Relaxed structures: InGa2PBi2

Biaxial strain was applied to InGa2PBi2 in the (001) plane. Positive strain is tensile. Indices refer to the conventional cell of the ordered crystal (I-4m2). The atoms and the rest of the lattice relaxed, so that the only stress is the imposed one.

InGa2PBi2 (I-4m2), -3% biaxial strain in the (001) plane, relaxed in PBEsol (VASP):
{"group": "I-4m2", "cell": {"a": 4.191, "c": 19.454}, "sites": [["Bi", "4f", 0, 0.5, 0.0984], ["Ga", "4e", 0, 0, 0.315], ["In", "2a", 0, 0, 0], ["P", "2d", 0, 0.5, 0.75]]}

InGa2PBi2 (I-4m2), -1.5% biaxial strain in the (001) plane, relaxed in PBEsol (VASP):
{"group": "I-4m2", "cell": {"a": 4.256, "c": 19.111}, "sites": [["Bi", "4f", 0, 0.5, 0.0983], ["Ga", "4e", 0, 0, 0.3151], ["In", "2a", 0, 0, 0], ["P", "2d", 0, 0.5, 0.75]]}

InGa2PBi2 (I-4m2), +1.5% biaxial strain in the (001) plane, relaxed in PBEsol (VASP):
{"group": "I-4m2", "cell": {"a": 4.385, "c": 18.484}, "sites": [["Bi", "4f", 0, 0.5, 0.0985], ["Ga", "4e", 0, 0, 0.315], ["In", "2a", 0, 0, 0], ["P", "2d", 0, 0.5, 0.75]]}

InGa2PBi2 (I-4m2), +3% biaxial strain in the (001) plane, relaxed in PBEsol (VASP):
{"group": "I-4m2", "cell": {"a": 4.45, "c": 18.167}, "sites": [["Bi", "4f", 0, 0.5, 0.0987], ["Ga", "4e", 0, 0, 0.3148], ["In", "2a", 0, 0, 0], ["P", "2d", 0, 0.5, 0.75]]}

InGa2PBi2 (I-4m2), +3% biaxial strain in the (001) plane, other dimensions held, relaxed in PBEsol (VASP):
{"group": "I-4m2", "cell": {"a": 4.45, "c": 18.797}, "sites": [["Bi", "4f", 0, 0.5, 0.0982], ["Ga", "4e", 0, 0, 0.3155], ["In", "2a", 0, 0, 0], ["P", "2d", 0, 0.5, 0.75]]}
